Relaxed structures: CaTiO3

The amount of Ta in CaTiO3 was varied, by putting it in place of one Ti atom in cells of 40 and 20 atoms. In each cell the atoms and the lattice relaxed.

CaTiO3 (Pnma), relaxed in HISS:
{"group": "Pnma", "cell": {"a": 5.412, "b": 7.584, "c": 5.339}, "sites": [["Ca", "4c", 0.0381, 0.25, 0.4923], ["O", "4c", 0.0175, 0.75, 0.0725], ["O", "8d", 0.212, 0.538, 0.7115], ["Ti", "4a", 0, 0, 0]]}

Ta substituting for Ti in CaTiO3 (Pnma), 12.5% Ta, spin-polarized, relaxed in r2SCAN:
{"group": "P-1", "cell": {"a": 7.677, "b": 7.679, "c": 9.361, "alpha": 113.71, "beta": 113.78, "gamma": 91.0}, "sites": [["Ca", "2i", 0.1024, 0.6341, 0.7435], ["Ca", "2i", 0.1107, 0.1548, 0.7459], ["Ca", "2i", 0.4008, 0.3561, 0.2561], ["Ca", "2i", 0.4065, 0.8566, 0.2544], ["O", "2i", 0.0193, 0.3086, 0.5387], ["O", "2i", 0.0668, 0.2727, 0.0446], ["O", "2i", 0.0696, 0.0935, 0.2491], ["O", "2i", 0.1526, 0.6741, 0.2491], ["O", "2i", 0.2306, 0.523, 0.9615], ["O", "2i", 0.2308, 0.0193, 0.5391], ["O", "2i", 0.2691, 0.4797, 0.4595], ["O", "2i", 0.2714, 0.9771, 0.0449], ["O", "2i", 0.3467, 0.8283, 0.7507], ["O", "2i", 0.4178, 0.4024, 0.7489], ["O", "2i", 0.4377, 0.2297, 0.9617], ["O", "2i", 0.478, 0.1906, 0.4594], ["Ta", "1a", 0, 0, 0], ["Ti", "1c", 0, 0.5, 0], ["Ti", "1d", 0.5, 0, 0], ["Ti", "1e", 0.5, 0.5, 0], ["Ti", "2i", 0.2505, 0.2524, 0.5013], ["Ti", "2i", 0.2505, 0.7523, 0.4999]]}

Ta substituting for Ti in CaTiO3 (Pnma), 12.5% Ta, spin-polarized, relaxed in PBEsol:
{"group": "P-1", "cell": {"a": 7.649, "b": 7.651, "c": 9.319, "alpha": 113.68, "beta": 113.74, "gamma": 91.12}, "sites": [["Ca", "2i", 0.1011, 0.6346, 0.7435], ["Ca", "2i", 0.1104, 0.1564, 0.7461], ["Ca", "2i", 0.4015, 0.3547, 0.2562], ["Ca", "2i", 0.4077, 0.8561, 0.2544], ["O", "2i", 0.0199, 0.3097, 0.54], ["O", "2i", 0.0678, 0.274, 0.0462], ["O", "2i", 0.0681, 0.093, 0.2497], ["O", "2i", 0.1532, 0.6757, 0.2492], ["O", "2i", 0.23, 0.5225, 0.9601], ["O", "2i", 0.2312, 0.0201, 0.5405], ["O", "2i", 0.269, 0.4792, 0.4583], ["O", "2i", 0.2725, 0.9776, 0.0464], ["O", "2i", 0.346, 0.8268, 0.7506], ["O", "2i", 0.4194, 0.4031, 0.749], ["O", "2i", 0.437, 0.2291, 0.9605], ["O", "2i", 0.4774, 0.1896, 0.4582], ["Ta", "1a", 0, 0, 0], ["Ti", "1c", 0, 0.5, 0], ["Ti", "1d", 0.5, 0, 0], ["Ti", "1e", 0.5, 0.5, 0], ["Ti", "2i", 0.2505, 0.2523, 0.5012], ["Ti", "2i", 0.2505, 0.7523, 0.4998]]}

Ta substituting for Ti in CaTiO3 (Pnma), 25% Ta, spin-polarized, relaxed in r2SCAN:
20
Lattice="-0.0009 0.0012 5.4019 5.4986 -0.0066 -0.0009 -0.0092 7.7017 0.0017" pbc="T T T"
Ta 0 0 0
Ca 2.968 2.011 0.035
Ti -0.005 3.851 0.001
O 0.109 5.778 0.431
O 1.63 0.328 1.086
O 1.578 3.549 1.132
O 4.384 0.317 1.611
O 4.335 3.548 1.56
O 2.854 5.785 2.292
Ti 2.749 -0.003 2.7
Ca 0.255 2.009 2.653
Ti 2.744 3.848 2.701
Ca 5.234 5.687 2.75
O 2.635 1.911 3.111
O 1.154 4.149 3.842
O 1.105 7.38 3.792
O 3.911 4.148 4.271
O 3.858 7.369 4.317
O 5.379 1.919 4.971
Ca 2.521 5.686 5.368

Ta substituting for Ti in CaTiO3 (Pnma), 25% Ta, spin-polarized, relaxed in PBEsol:
20
Lattice="-0.0012 0.0013 5.3754 5.4832 -0.0071 -0.0012 -0.0098 7.6716 0.0019" pbc="T T T"
Ta 0 0 0
Ca 2.968 2.004 0.036
Ti -0.005 3.836 0.001
O 0.113 5.75 0.437
O 1.633 0.332 1.078
O 1.577 3.529 1.122
O 4.374 0.32 1.612
O 4.326 3.528 1.557
O 2.848 5.761 2.274
Ca 0.264 2.002 2.638
Ti 2.741 -0.003 2.687
Ti 2.736 3.833 2.688
Ca 5.209 5.664 2.738
O 2.624 1.904 3.102
O 1.147 4.138 3.819
O 1.098 7.346 3.764
O 3.895 4.137 4.254
O 3.839 7.333 4.298
O 5.359 1.915 4.939
Ca 2.505 5.662 5.34
